Computed properties of Ni3Ag (Pm-3m)

This crystal was derived from Ni (Fm-3m) by replacing 25% of the Ni by Ag in an ordered pattern.

We optimised the atoms and lattice with plane-wave PBEsol in VASP, keeping the symmetry. We then ran rSCAN (VASP) on the result.

Computing times, on virtual CPUs of a shared server
Method | k-points | One run
PBEsol (VASP) | 11×11×11 | 66 s on 1 CPU
rSCAN (VASP) | 11×11×11 | 8.4 min on 1 CPU
One run is the wall time to compute the 4-atom cell from scratch, at fixed geometry with those k-points, plus any analysis of its bands, orbitals and charges, which differs between methods.

The plasma energy is the unscreened one, from the bands' slopes on the Fermi surface, which was sampled on a fine grid of its own, and not on the k-mesh. It is not the plasmon's energy, which is shifted by transitions between bands. Among metals that have been measured, Drude fits to optical data mostly come within 10% of such values for simple and noble metals. They are up to about 40% lower for transition metals and their compounds, and lower still for strongly correlated ones. Bulk Ni3Ag was computed with parallel spins. At its relaxed geometry under PBEsol, the lower of two antiparallel starts ends about 25 meV per magnetic atom higher, and no other order was tried.

Property | Method and value
Formation energy (eV/atom) | PBEsol gives 0.222
Spin moment per atom (μB) | PBEsol gives 0.37, rSCAN gives 0.40
Volume per atom (Å³) | PBEsol gives 11.92
Drude plasma energy (mean over directions), in eV | PBEsol gives 5.77

It has no band gap in PBEsol, and the states at the Fermi level are mainly Ni d.

At 0 K, PBEsol finds no imaginary vibration at the zone centre. In PBEsol it is unstable against its elements.

The crystal is cubic (Pm-3m). Its primitive cell in POSCAR format:
Ni3Ag
1.0
0 3.6263 0
0 0 3.6263
3.6263 0 0
Ag Ni
1 3
Direct
0 0 0
0 0.5 0.5
0.5 0 0.5
0.5 0.5 0